Relaxed structures: IrRh4Al5

In IrRh4Al5, one Al atom in 15 (next to 8 Rh) was replaced by Ga, Sn or Hg. All runs used one cell of 30 atoms, in which the atoms and the lattice relaxed.

Ga substituting for Al (next to 8 Rh) in IrRh4Al5 (P4/m), 1 in 15, relaxed in PBEsol (VASP):
{"group": "P4/m", "cell": {"a": 6.661, "c": 8.923}, "sites": [["Al", "2h", 0.5, 0.5, 0.3343], ["Al", "4j", 0.0989, 0.6985, 0], ["Al", "8l", 0.0998, 0.698, 0.3333], ["Ga", "1c", 0.5, 0.5, 0], ["Ir", "1b", 0, 0, 0.5], ["Ir", "2g", 0, 0, 0.1668], ["Rh", "4k", 0.2005, 0.3993, 0.5], ["Rh", "8l", 0.2004, 0.3991, 0.1669]]}

Sn substituting for Al (next to 8 Rh) in IrRh4Al5 (P4/m), 1 in 15, relaxed in PBEsol (VASP):
{"group": "P4/m", "cell": {"a": 6.704, "c": 8.967}, "sites": [["Al", "2h", 0.5, 0.5, 0.3375], ["Al", "4j", 0.0959, 0.7008, 0], ["Al", "8l", 0.1009, 0.6989, 0.3348], ["Ir", "1b", 0, 0, 0.5], ["Ir", "2g", 0, 0, 0.1676], ["Rh", "4k", 0.2, 0.3995, 0.5], ["Rh", "8l", 0.196, 0.397, 0.1699], ["Sn", "1c", 0.5, 0.5, 0]]}

Hg substituting for Al (next to 8 Rh) in IrRh4Al5 (P4/m), 1 in 15, relaxed in PBEsol (VASP):
{"group": "P4/m", "cell": {"a": 6.697, "c": 8.986}, "sites": [["Al", "2h", 0.5, 0.5, 0.333], ["Al", "4j", 0.101, 0.6995, 0], ["Al", "8l", 0.1011, 0.6994, 0.3347], ["Hg", "1c", 0.5, 0.5, 0], ["Ir", "1b", 0, 0, 0.5], ["Ir", "2g", 0, 0, 0.1669], ["Rh", "4k", 0.201, 0.3999, 0.5], ["Rh", "8l", 0.1908, 0.3955, 0.173]]}

Hg substituting for Al (next to 8 Rh) in IrRh4Al5 (P4/m), 1 in 15, relaxed in r2SCAN (VASP):
{"group": "P4/m", "cell": {"a": 6.71, "c": 9.006}, "sites": [["Al", "2h", 0.5, 0.5, 0.3337], ["Al", "4j", 0.1, 0.7, 0], ["Al", "8l", 0.101, 0.6996, 0.3346], ["Hg", "1c", 0.5, 0.5, 0], ["Ir", "1b", 0, 0, 0.5], ["Ir", "2g", 0, 0, 0.167], ["Rh", "4k", 0.2009, 0.4, 0.5], ["Rh", "8l", 0.1907, 0.3955, 0.1732]]}
